Relaxed structures: In7P3As3Sb

In In7P3As3Sb, one P atom in 6 (site 2 of 3) was replaced by S, Se or Te. All runs used one cell of 28 atoms, in which the atoms and the lattice relaxed.

S substituting for P (site 2 of 3) in In7P3As3Sb (Imm2), 1 in 6, relaxed in r2SCAN:
28
Lattice="-4.3296 4.3278 0 -4.3296 -4.3277 0 2.1648 2.1638 21.2986" pbc="T T T"
In -4.329 -2.165 1.413
In -4.33 2.165 1.413
P -2.165 -2.164 2.842
P -2.165 2.164 2.842
In -6.492 0 4.271
In -2.167 0 4.271
Sb -4.33 0 6.031
Sb 0 0 6.025
In -4.33 -2.167 7.769
In -4.33 2.167 7.769
As -2.165 -2.164 9.322
As -2.165 2.164 9.322
In -6.445 0 10.827
In -2.214 0 10.827
P -4.33 0 12.301
S 0 0 12.307
In -4.33 2.112 13.775
In 0 2.215 13.775
As -2.165 -2.164 15.274
As -2.165 2.164 15.275
In -2.163 0 16.821
In -2.167 4.328 16.821
P -4.33 0 18.232
P 0 0 18.237
In -4.329 2.162 19.672
In 0 2.166 19.672
As -2.165 -2.164 21.186
As -2.165 2.164 21.187

S substituting for P (site 2 of 3) in In7P3As3Sb (Imm2), 1 in 6, relaxed in PBEsol:
28
Lattice="-4.3099 4.3067 0 -4.3097 -4.3065 0 2.1549 2.1532 21.2041" pbc="T T T"
In -4.31 -2.154 1.41
In -4.31 2.154 1.41
P -2.155 -2.153 2.831
P -2.155 2.153 2.831
In -6.464 0 4.25
In -2.156 0 4.25
Sb -4.31 0 6.001
Sb 0 0 5.999
In -4.31 -2.154 7.735
In -4.31 2.154 7.735
As -2.155 -2.153 9.278
As -2.155 2.153 9.278
In -6.419 0 10.782
In -2.201 0 10.782
P -4.31 0 12.245
S 0 0 12.252
In -4.31 2.104 13.712
In 0 2.202 13.712
As -2.155 -2.153 15.208
As -2.155 2.153 15.208
In -2.155 0 16.748
In -2.155 4.307 16.748
P -4.31 0 18.153
P 0 0 18.154
In -4.31 2.153 19.582
In 0 2.154 19.582
As -2.155 -2.153 21.093
As -2.155 2.153 21.093

Se substituting for P (site 2 of 3) in In7P3As3Sb (Imm2), 1 in 6, relaxed in r2SCAN:
28
Lattice="-4.3421 4.3371 0 -4.3418 -4.3368 0 2.1709 2.1684 21.3877" pbc="T T T"
In -4.34 -2.171 1.419
In -4.344 2.172 1.419
P -2.171 -2.168 2.845
P -2.171 2.169 2.842
In -6.502 -0.001 4.268
In -2.182 0.001 4.268
Sb -4.342 0 6.039
Sb 0 0 6.004
In -4.342 -2.187 7.759
In -4.342 2.187 7.759
As -2.171 -2.168 9.31
As -2.171 2.169 9.31
In -6.41 0 10.811
In -2.274 0 10.811
P -4.342 0 12.354
Se 0 0 12.358
In -4.342 2.065 13.897
In 0 2.272 13.897
As -2.171 -2.168 15.388
As -2.171 2.169 15.389
In -2.157 0 16.934
In -2.185 4.338 16.934
P -4.342 0 18.328
P 0 0 18.353
In -4.341 2.161 19.775
In -0.002 2.176 19.775
As -2.171 -2.168 21.282
As -2.171 2.169 21.287

Se substituting for P (site 2 of 3) in In7P3As3Sb (Imm2), 1 in 6, relaxed in PBEsol:
28
Lattice="-4.3216 4.3165 0 -4.3213 -4.3161 0 2.1607 2.1581 21.2934" pbc="T T T"
In -4.319 -2.161 1.416
In -4.324 2.162 1.416
P -2.161 -2.158 2.834
P -2.161 2.158 2.831
In -6.47 -0.001 4.247
In -2.173 0.001 4.247
Sb -4.321 0 6.011
Sb 0 0 5.976
In -4.321 -2.176 7.725
In -4.322 2.177 7.725
As -2.161 -2.158 9.266
As -2.161 2.158 9.266
In -6.381 0 10.765
In -2.262 0 10.765
P -4.321 0 12.299
Se 0 0 12.302
In -4.321 2.056 13.834
In 0 2.26 13.834
As -2.161 -2.158 15.322
As -2.161 2.158 15.323
In -2.147 -0.001 16.862
In -2.174 4.317 16.862
P -4.321 0 18.247
P 0 0 18.272
In -4.32 2.151 19.686
In -0.002 2.166 19.686
As -2.161 -2.158 21.188
As -2.161 2.158 21.194

Te substituting for P (site 2 of 3) in In7P3As3Sb (Imm2), 1 in 6, relaxed in r2SCAN:
28
Lattice="-4.3616 4.3531 0 -4.3619 -4.3534 0 2.1809 2.1767 21.5097" pbc="T T T"
In -4.358 -2.181 1.427
In -4.365 2.181 1.427
P -2.181 -2.177 2.848
P -2.181 2.177 2.842
In -6.525 -0.003 4.262
In -2.199 0.002 4.262
Sb -4.362 0 6.037
Sb 0 0 5.983
In -4.361 -2.208 7.74
In -4.362 2.208 7.74
As -2.181 -2.177 9.285
As -2.181 2.177 9.284
In -6.34 0 10.765
In -2.383 0 10.765
P -4.362 0 12.428
Te 0 0 12.421
In -4.361 1.979 14.084
In 0 2.374 14.084
As -2.181 -2.177 15.551
As -2.181 2.177 15.553
In -2.153 -0.001 17.097
In -2.209 4.354 17.097
P -4.362 0 18.468
P 0 0 18.515
In -4.36 2.162 19.92
In -0.002 2.191 19.92
As -2.181 -2.177 21.417
As -2.181 2.177 21.425

Te substituting for P (site 2 of 3) in In7P3As3Sb (Imm2), 1 in 6, relaxed in PBEsol:
28
Lattice="-4.3399 4.3312 0 -4.3403 -4.3315 0 2.1702 2.1658 21.4027" pbc="T T T"
In -4.336 -2.172 1.423
In -4.344 2.171 1.423
P -2.17 -2.166 2.837
P -2.17 2.166 2.828
In -6.488 -0.003 4.24
In -2.192 0.003 4.24
Sb 0 0 5.948
Sb -4.34 0 6.013
In -4.34 -2.201 7.704
In -4.341 2.2 7.704
As -2.17 -2.166 9.239
As -2.17 2.166 9.238
In -6.309 0 10.718
In -2.371 0 10.718
P -4.34 0 12.366
Te 0 0 12.358
In -4.34 1.971 14.008
In 0 2.36 14.008
As -2.17 -2.166 15.472
As -2.17 2.166 15.474
In -2.142 -0.001 17.011
In -2.198 4.332 17.011
P -4.34 0 18.371
P 0 0 18.424
In -4.337 2.149 19.817
In -0.003 2.182 19.817
As -2.17 -2.166 21.309
As -2.17 2.166 21.319
